Crystal record: Ba2Ag3PdZn4 (C222)

This crystal was derived from BaAg2Zn2 (I4/mmm) by replacing 25% of the Ag by Pd in an ordered pattern.

How was it computed?
r2SCAN: meta-GGA DFT, gave the structure
HSE06: hybrid DFT, relaxed for itself
PBEsol: plane-wave DFT, relaxed for itself

Computing times, on virtual CPUs of a shared Intel Xeon server
Method | k-points | One run
r2SCAN | 9×9×7 | 5.9 min on 2 CPUs
PBEsol | 9×9×7 | 4.7 min on 1 CPU
r2SCAN+SOC | 9×9×7 | 4.4 min on 6 CPUs
HSE06 | 9×9×7 | 3 min on 16 CPUs
One run is the wall time to compute the 10-atom cell from scratch, at fixed geometry with those k-points, plus any analysis of its bands, orbitals and charges, which differs between methods.

HSE06 tends to make a metal's bands too wide and its moments too large, so a GGA is often nearer to measurement. The density of states is a broadened average over interpolated bands, and can be 20% or more from the value at the Fermi level itself. The k-mesh alone changes the proportions of a cell here by 3.4%, so axial ratios and single lattice constants are uncertain by about that much.

Where are the atoms?
data_Ba2Ag3PdZn4
_symmetry_space_group_name_H-M 'C222'
_symmetry_Int_Tables_number 21
_cell_length_a 6.635
_cell_length_b 10.073
_cell_length_c 6.769
_cell_angle_alpha 90
_cell_angle_beta 90
_cell_angle_gamma 90
loop_
_atom_site_label
_atom_site_fract_x
_atom_site_fract_y
_atom_site_fract_z
Zn1 0.242 0.1178 0.2424
Pd1 0 0 0
Ag1 0 0.5 0.5
Ag2 0 0.5 0
Ag3 0 0 0.5
Ba1 0.25 0.75 0.2472

What is known of its stability?
At 0 K, PBEsol finds no imaginary vibration at the zone centre, though the machine-learned potential SevenNet-0 finds a vibration that is very soft or unstable. Its r2SCAN energy of mixing from BaAg2Zn2 and BaPd2Zn2 in the I4/mmm structure is +5 meV/atom.

What does the calculation predict?
Property | Method and value
Formation energy (eV/atom) | r2SCAN gives −0.277, HSE06 gives −0.284, PBEsol gives −0.246
Volume per atom (Å³) | r2SCAN gives 22.62, HSE06 gives 23.51, PBEsol gives 21.77
Bulk modulus (GPa) | r2SCAN gives 53, PBEsol gives 58
Density of states within 0.4 eV of E_F (states/eV per atom) | r2SCAN gives 0.44, HSE06 gives 0.39, PBEsol gives 0.46

It has no band gap in r2SCAN. It has none in HSE06 either.